Relaxed structures: Sb2PCl

Hydrostatic pressure was applied to Sb2PCl. The atoms and the lattice relaxed at each pressure.

Sb2PCl (P3m1), unstable to distortion according to a learned potential, relaxed in PBEsol (VASP):
{"group": "P3m1", "cell": {"a": 3.79, "c": 23.785}, "sites": [["Cl", "1b", "1/3", "2/3", 0.6227], ["Cl", "1c", "2/3", "1/3", 0.0603], ["Cl", "1c", "2/3", "1/3", 0.7973], ["P", "1a", 0, 0, 0.2043], ["P", "1a", 0, 0, 0.9615], ["P", "1b", "1/3", "2/3", 0.3511], ["Sb", "1a", 0, 0, 0.4386], ["Sb", "1a", 0, 0, 0.7107], ["Sb", "1b", "1/3", "2/3", 0.1425], ["Sb", "1b", "1/3", "2/3", 0.9037], ["Sb", "1c", "2/3", "1/3", 0.2902], ["Sb", "1c", "2/3", "1/3", 0.5172]]}

Sb2PCl (P3m1), at 1.5 GPa, relaxed in PBEsol (VASP):
{"group": "P3m1", "cell": {"a": 3.754, "c": 23.482}, "sites": [["Cl", "1b", "1/3", "2/3", 0.6218], ["Cl", "1c", "2/3", "1/3", 0.0577], ["Cl", "1c", "2/3", "1/3", 0.7991], ["P", "1a", 0, 0, 0.2043], ["P", "1a", 0, 0, 0.9621], ["P", "1b", "1/3", "2/3", 0.3521], ["Sb", "1a", 0, 0, 0.4386], ["Sb", "1a", 0, 0, 0.7113], ["Sb", "1b", "1/3", "2/3", 0.1412], ["Sb", "1b", "1/3", "2/3", 0.9033], ["Sb", "1c", "2/3", "1/3", 0.2898], ["Sb", "1c", "2/3", "1/3", 0.5187]]}

Sb2PCl (P3m1), at 3 GPa, relaxed in PBEsol (VASP):
{"group": "P3m1", "cell": {"a": 3.72, "c": 23.274}, "sites": [["Cl", "1b", "1/3", "2/3", 0.6211], ["Cl", "1c", "2/3", "1/3", 0.056], ["Cl", "1c", "2/3", "1/3", 0.8001], ["P", "1a", 0, 0, 0.2045], ["P", "1a", 0, 0, 0.9625], ["P", "1b", "1/3", "2/3", 0.3529], ["Sb", "1a", 0, 0, 0.4384], ["Sb", "1a", 0, 0, 0.7116], ["Sb", "1b", "1/3", "2/3", 0.1404], ["Sb", "1b", "1/3", "2/3", 0.9029], ["Sb", "1c", "2/3", "1/3", 0.2896], ["Sb", "1c", "2/3", "1/3", 0.5198]]}

Sb2PCl (P3m1), at 6 GPa, relaxed in PBEsol (VASP):
{"group": "P3m1", "cell": {"a": 3.661, "c": 22.975}, "sites": [["Cl", "1b", "1/3", "2/3", 0.6205], ["Cl", "1c", "2/3", "1/3", 0.0537], ["Cl", "1c", "2/3", "1/3", 0.8014], ["P", "1a", 0, 0, 0.205], ["P", "1a", 0, 0, 0.963], ["P", "1b", "1/3", "2/3", 0.3543], ["Sb", "1a", 0, 0, 0.4381], ["Sb", "1a", 0, 0, 0.712], ["Sb", "1b", "1/3", "2/3", 0.1394], ["Sb", "1b", "1/3", "2/3", 0.9021], ["Sb", "1c", "2/3", "1/3", 0.2892], ["Sb", "1c", "2/3", "1/3", 0.5214]]}
